HfSi6C4Ge3 (R3m)

HfSi6C4Ge3 was derived from SnSi6C4Ge3 (R3m; itself made from SiC by substitution) by replacing Sn by Hf.

VASP relaxed the cell in PBE, with PBE PAW potentials (C, Si, Ge_d, Hf_pv), a 520 eV cutoff, Gaussian smearing of 0.1 eV. A copy was also relaxed with the machine-learned potential MACE-MPA-0.

Computing times, on virtual CPUs of a shared server
Method | k-points | One run
PBE (VASP) | 10×10×10 | 3.2 min on 12 CPUs
MACE-MPA-0 | n/a | under 1 s on 1 CPU
One run is the wall time to compute the 14-atom cell from scratch, at fixed geometry with those k-points, plus any analysis of its bands, orbitals and charges, which differs between methods.

An atom moved by 1.0 Å as the cell relaxed, so its bonds may not be those that it was built with. A machine-learned potential finds that this structure, once disturbed, distorts and gains at least 105 meV per atom. The density of states is a broadened average over interpolated bands, and can be 20% or more from the value at the Fermi level itself. The formation energy's elemental references include diamond-cubic C.

The crystal is trigonal (R3m). Its primitive cell in fractional coordinates:
a, b, c = 3.089, 3.089, 25.192 Å; α, β, γ = 93.51°, 93.51°, 60°
C 0.1532 0.1532 0.4595
C 0.5201 0.5201 0.5602
C 0.7863 0.7863 0.3588
C 0.9652 0.9652 0.8957
Si 0.1786 0.1786 0.5357
Si 0.2897 0.2897 0.869
Si 0.4447 0.4447 0.3342
Si 0.5455 0.5455 0.6364
Si 0.8117 0.8117 0.435
Si 0.9901 0.9901 0.9703
Ge 0.2563 0.2563 0.7689
Ge 0.4124 0.4124 0.2373
Ge 0.6801 0.6801 0.0404
Hf 0.7162 0.7162 0.1485

Property | PBE | MACE-MPA-0
Formation energy (eV/atom) | 0.092 | 0.053
Volume per atom (Å³) | 14.83 | 14.84
Density of states within 0.4 eV of E_F (states/eV per atom) | 0.25 | n/a

It has no band gap in PBE. The tight-binding model GFN1-xTB has no result, as it failed a test of convergence.

At 0 K, MACE-MPA-0 finds a vibration that is very soft or unstable. In PBE it is unstable against its elements.